Relaxed structures: VPt2SSe5

In VPt2SSe5, every Pt atom was replaced by Zr or Hf. Each began in the structure of VPt2SSe5, and the atoms and the lattice relaxed within its symmetry.

VPt2SSe5 (Cm), spin-polarized, relaxed in rev-vdW-DF2 (VASP):
{"group": "Cm", "cell": {"a": 12.765, "b": 3.644, "c": 8.121, "beta": 102.08}, "sites": [["Pt", "2a", 0.1677, 0.5, 0.332], ["Pt", "2a", 0.3419, 0, 0.6937], ["S", "2a", 0.3009, 0.5, 0.8763], ["Se", "2a", 0.0437, 0.5, 0.8003], ["Se", "2a", 0.1475, 0, 0.5361], ["Se", "2a", 0.1835, 0, 0.1274], ["Se", "2a", 0.3627, 0.5, 0.4852], ["Se", "2a", 0.4729, 0, 0.1861], ["V", "2a", 0.4792, 0.5, 0.963]]}

VZr2SSe5 (Cm), spin-polarized, relaxed in rev-vdW-DF2 (VASP):
{"group": "Cm", "cell": {"a": 13.663, "b": 3.621, "c": 8.658, "beta": 106.53}, "sites": [["S", "2a", 0.3157, 0.5, 0.8701], ["Se", "2a", 0.0373, 0.5, 0.8169], ["Se", "2a", 0.1327, 0, 0.5405], ["Se", "2a", 0.1913, 0, 0.1212], ["Se", "2a", 0.3656, 0.5, 0.4635], ["Se", "2a", 0.4618, 0, 0.1815], ["V", "2a", 0.4968, 0.5, 0.9982], ["Zr", "2a", 0.1612, 0.5, 0.3289], ["Zr", "2a", 0.3377, 0, 0.6792]]}

VHf2SSe5 (Cm), held on the lattice of VPt2SSe5, spin-polarized, relaxed in rev-vdW-DF2 (VASP):
{"group": "Cm", "cell": {"a": 12.765, "b": 3.644, "c": 8.121, "beta": 102.08}, "sites": [["Hf", "2a", 0.1617, 0.5, 0.3274], ["Hf", "2a", 0.3372, 0, 0.6805], ["S", "2a", 0.3095, 0.5, 0.8764], ["Se", "2a", 0.0413, 0.5, 0.8081], ["Se", "2a", 0.1292, 0, 0.5466], ["Se", "2a", 0.1972, 0, 0.1148], ["Se", "2a", 0.3695, 0.5, 0.4578], ["Se", "2a", 0.4579, 0, 0.1906], ["V", "2a", 0.4966, 0.5, 0.9979]]}
